Relaxed structures: Ru3Co4Ge2Si2

One point defect at a time was put into Ru3Co4Ge2Si2: Ge-on-Si antisite (7-fold site); Si-on-Ru antisite (7-fold site). The perfect cell has 33 atoms. Its lattice was held, and the atoms relaxed.

Ru3Co4Ge2Si2 (P3m1), spin-polarized, relaxed in PBEsol:
{"group": "P3m1", "cell": {"a": 3.93, "c": 10.389}, "sites": [["Co", "1a", 0, 0, 0.5178], ["Co", "1b", "1/3", "2/3", 0.7505], ["Co", "1c", "2/3", "1/3", 0.1136], ["Co", "1c", "2/3", "1/3", 0.632], ["Ge", "1b", "1/3", "2/3", 0.5126], ["Ge", "1b", "1/3", "2/3", 0.9825], ["Ru", "1b", "1/3", "2/3", 0.2124], ["Ru", "1c", "2/3", "1/3", 0.3758], ["Ru", "1c", "2/3", "1/3", 0.8749], ["Si", "1a", 0, 0, 0.2843], ["Si", "1a", 0, 0, 0.7437]]}

A neutral Ge-on-Si antisite (7-fold site) in Ru3Co4Ge2Si2 (P3m1), 33-atom cell, spin-polarized, relaxed in PBEsol:
{"group": "P31m", "cell": {"a": 6.807, "c": 10.389}, "sites": [["Co", "1a", 0, 0, 0.5206], ["Co", "2b", "1/3", "2/3", 0.5193], ["Co", "3c", 0, 0.3329, 0.7501], ["Co", "3c", 0, 0.666, 0.6324], ["Co", "3c", 0, 0.668, 0.1125], ["Ge", "1a", 0, 0, 0.2765], ["Ge", "3c", 0, 0.3332, 0.9814], ["Ge", "3c", 0, 0.3333, 0.5128], ["Ru", "3c", 0, 0.3409, 0.2108], ["Ru", "3c", 0, 0.6654, 0.3774], ["Ru", "3c", 0, 0.6664, 0.8747], ["Si", "1a", 0, 0, 0.7445], ["Si", "2b", "1/3", "2/3", 0.2867], ["Si", "2b", "1/3", "2/3", 0.7451]]}

A neutral Si-on-Ru antisite (7-fold site) in Ru3Co4Ge2Si2 (P3m1), 33-atom cell, spin-polarized, relaxed in PBEsol:
{"group": "P31m", "cell": {"a": 6.807, "c": 10.389}, "sites": [["Co", "1a", 0, 0, 0.7596], ["Co", "2b", "1/3", "2/3", 0.7498], ["Co", "3c", 0, 0.2942, 0.113], ["Co", "3c", 0, 0.3316, 0.6309], ["Co", "3c", 0, 0.6607, 0.513], ["Ge", "1a", 0, 0, 0.5282], ["Ge", "1a", 0, 0, 0.9842], ["Ge", "2b", "1/3", "2/3", 0.5128], ["Ge", "2b", "1/3", "2/3", 0.9884], ["Ru", "2b", "1/3", "2/3", 0.2154], ["Ru", "3c", 0, 0.3048, 0.3679], ["Ru", "3c", 0, 0.3406, 0.8741], ["Si", "1a", 0, 0, 0.2267], ["Si", "3c", 0, 0.6457, 0.2828], ["Si", "3c", 0, 0.6675, 0.7412]]}
